Crystal record: LuZrPt4 (F-43m)

This crystal was built from ScZrIr4 (F-43m; itself made from ScIr2 by substitution) by replacing Ir by Pt, then replacing Sc by Lu.

How was it computed?
VASP relaxed the cell in PBEsol, with PBE PAW potentials (Zr_sv, Lu_3, Pt), a 450 eV cutoff, Gaussian smearing of 0.1 eV. A copy was also relaxed with the machine-learned potential PET-OMat-S.

Computing times, on virtual CPUs of a shared server
Method | k-points | One run
PBEsol (VASP) | 9×9×9 | 90 s on 1 CPU
rSCAN (VASP) | 9×9×9 | 3 min on 2 CPUs
PET-OMat-S | n/a | under 1 s on 1 CPU
One run is the wall time to compute the 6-atom cell from scratch, at fixed geometry with those k-points, plus any analysis of its bands, orbitals and charges, which differs between methods.

A machine-learned potential finds that this structure, once disturbed, distorts and gains at least 35 meV per atom. The density of states is a broadened average over interpolated bands, and can be 20% or more from the value at the Fermi level itself.

Where are the atoms?
Cubic, F-43m (No. 216), with a = 7.474 Å
Lu 4c (1/4, 1/4, 1/4)
Zr 4a (0, 0, 0)
Pt 16e (0.125, 0.125, 0.625)

What does the calculation predict?
Property | PBEsol | PET-OMat-S
Formation energy (eV/atom) | −0.958 | −0.952
Volume per atom (Å³) | 17.39 | 18.04
Bulk modulus (GPa) | n/a | 185
Density of states at E_F (states/eV per atom) | 0.66 | n/a

It has no band gap in PBEsol.

What is known of its stability?
At 0 K, PET-OMat-S finds it unstable, with imaginary vibration at the zone centre (down to 57i cm⁻¹).